Relaxed structures: Ge

Films of Ge with (001) faces were cut to different thicknesses. Hydrogen caps every broken bond. The in-plane lattice was held at the bulk's, and all atoms relaxed.

The (001) surface of Ge (P43212), 5.4 Å film, hydrogen-capped, relaxed in PBE (GPAW):
17
Lattice="6.0155 0 0 0 6.0155 0 0 0 18.8129" pbc="T T F"
H 3.991 2.212 6.115
H 0.806 0.939 6.532
H 0.612 3.423 6.482
H 3.504 5.898 6.633
Ge 1.019 2.223 7.407
Ge 3.477 2.545 7.561
Ge 3.728 4.955 7.858
Ge 5.295 1.988 9.197
Ge 5.546 5.546 9.406
Ge 1.988 5.295 9.616
Ge 4.955 3.728 10.955
Ge 2.545 3.477 11.252
Ge 2.223 1.019 11.405
H 5.898 3.504 12.18
H 3.423 0.612 12.331
H 0.939 0.806 12.281
H 2.212 3.991 12.697

The (001) surface of Ge (P43212), 7.2 Å film, hydrogen-capped, relaxed in PBE (GPAW):
20
Lattice="6.0155 0 0 0 6.0155 0 0 0 20.6035" pbc="T T F"
H 4.04 2.163 6.166
H 0.647 3.448 6.532
H 3.604 5.874 6.543
H 0.838 0.962 6.576
Ge 1.055 2.244 7.456
Ge 3.523 2.547 7.6
Ge 3.802 4.966 7.798
Ge 5.333 2.008 9.262
Ge 5.554 5.55 9.423
Ge 2.028 5.267 9.519
Ge 5.036 3.756 11.084
Ge 2.547 3.473 11.181
Ge 2.325 1 11.342
Ge 0.795 4.057 12.805
Ge 0.515 0.46 13.004
Ge 4.063 0.763 13.148
H 3.846 2.045 14.028
H 0.597 3.149 14.06
H 3.654 5.575 14.071
H 1.033 0.844 14.437

The (001) surface of Ge (P43212), 9.0 Å film, hydrogen-capped, relaxed in PBE (GPAW):
23
Lattice="6.0155 0 0 0 6.0155 0 0 0 22.3942" pbc="T T F"
H 4.05 2.104 6.179
H 3.644 5.821 6.521
H 0.829 0.949 6.574
H 0.656 3.436 6.553
Ge 1.056 2.221 7.466
Ge 3.529 2.504 7.608
Ge 3.824 4.922 7.786
Ge 5.335 1.981 9.281
Ge 5.551 5.519 9.442
Ge 2.027 5.222 9.476
Ge 5.039 3.73 11.124
Ge 2.534 3.481 11.197
Ge 2.286 0.976 11.27
Ge 0.793 3.988 12.918
Ge 0.496 0.464 12.952
Ge 4.035 0.681 13.113
Ge 1.093 2.191 14.608
Ge 3.512 2.487 14.786
Ge 3.795 4.959 14.928
H 5.066 5.186 15.821
H 2.58 5.359 15.841
H 0.194 2.372 15.873
H 3.912 1.966 16.215

The (001) surface of Ge (P43212), 10.7 Å film, hydrogen-capped, relaxed in PBE (GPAW):
26
Lattice="6.0155 0 0 0 6.0155 0 0 0 24.1849" pbc="T T F"
H 4.025 2.098 6.176
H 0.629 3.419 6.544
H 3.609 5.815 6.52
H 0.803 0.932 6.577
Ge 1.029 2.208 7.464
Ge 3.501 2.495 7.604
Ge 3.789 4.915 7.784
Ge 5.307 1.981 9.282
Ge 5.51 5.518 9.446
Ge 1.985 5.21 9.466
Ge 5.016 3.729 11.137
Ge 2.236 0.982 11.231
Ge 2.506 3.489 11.213
Ge 0.502 0.481 12.972
Ge 4.007 0.721 13.048
Ge 0.771 3.99 12.954
Ge 1.023 2.202 14.718
Ge 3.513 2.51 14.739
Ge 3.716 4.988 14.903
Ge 5.234 1.907 16.401
Ge 5.523 5.503 16.58
Ge 1.979 5.216 16.721
H 2.379 0.411 17.641
H 2.205 3.939 17.608
H 5.414 2.807 17.665
H 4.998 5.106 18.008
